Computed properties of SrFeIrSe6 (P312)

SrFeIrSe6 was built from SrRuIrO6 (P312) by replacing O by Se, then replacing Ru by Fe.

How was it computed?
Structure relaxed by PBEsol in our DFT code. Relaxed separately: the hybrid HSE06 (our DFT code) and r2SCAN (VASP).

Computing times, on virtual CPUs of a shared AMD EPYC server
Method | k-points | One run
PBEsol (our DFT code) | 5×5×6 | 84 s on 1 CPU
r2SCAN (VASP) | 5×5×6 | not given
OFR2 (VASP) | 5×5×6 | not given
HSE06 (our DFT code) | 5×5×6 | 91 s on 12 CPUs
PBEsol+DMFT (w2dynamics) | 6×6×6 | not given
One run is the wall time to compute the 9-atom cell from scratch, at fixed geometry with those k-points, plus any analysis of its bands, orbitals and charges, which differs between methods. DMFT's k-points and times are for primitive cells, which can have fewer atoms, and one run covers its bands and all the iterations of its loop.

A machine-learned potential finds that this structure, once disturbed, distorts and gains at least 20 meV per atom. HSE06 tends to make a metal's bands too wide and its moments too large, so a GGA is often nearer to measurement. The density of states is a broadened average over interpolated bands, and can be 20% or more from the value at the Fermi level itself. Bulk SrFeIrSe6 was computed with parallel spins. At its relaxed geometry under PBEsol, the lower of two antiparallel starts ends within 15 meV per magnetic atom, so the true order is left open.

Where are the atoms?
The crystal is trigonal (P312). Its primitive cell in extended XYZ format, in Å:
9
Lattice="6.7334 0 0 -3.3667 5.8313 0 0 0 5.1128" pbc="T T T"
Se -1.302 2.376 3.87
Se 1.96 3.516 3.87
Se -0.658 5.771 3.87
Se 0.658 5.771 1.243
Se 1.302 2.376 1.243
Se -1.96 3.516 1.243
Sr 0 0 0
Fe 0 3.888 2.556
Ir 3.367 1.944 2.556

What does the calculation predict?
Formation energy (eV/atom): PBEsol gives −0.481
Spin moment per atom (μB): PBEsol gives 0.12, HSE06 gives 0.33, r2SCAN gives 0.29
Volume per atom (Å³): PBEsol gives 22.31
Bulk modulus (GPa): PBEsol gives 53
Density of states at E_F (states/eV per atom): PBEsol gives 0.50, HSE06 gives 0.22, r2SCAN gives 0.37
Shear modulus (GPa): PBEsol gives 19

It has no band gap in PBEsol, and the states at the Fermi level are mainly Se p and Fe d. It has none in HSE06 either. The machine-learned potential PET-OMat-S has no result, as it relaxes the crystal to another structure. Dynamical mean-field theory (PBEsol+DMFT in w2dynamics; U = 6.6 eV and J = 0.82 eV on Fe d; a static U of 3 eV on Se p) describes the paramagnet at 600 K. Such results depend on U and J, and some true Mott insulators stay metals. The paramagnet is a metal whose quasiparticles are damped, so its mass enhancement is rough. It has a mass enhancement of 1.7 and unscreened d moments of up to 1.0 μB.

What is known of its stability?
At 0 K, PBEsol finds it unstable, with imaginary vibration at the zone centre (down to 46i cm⁻¹).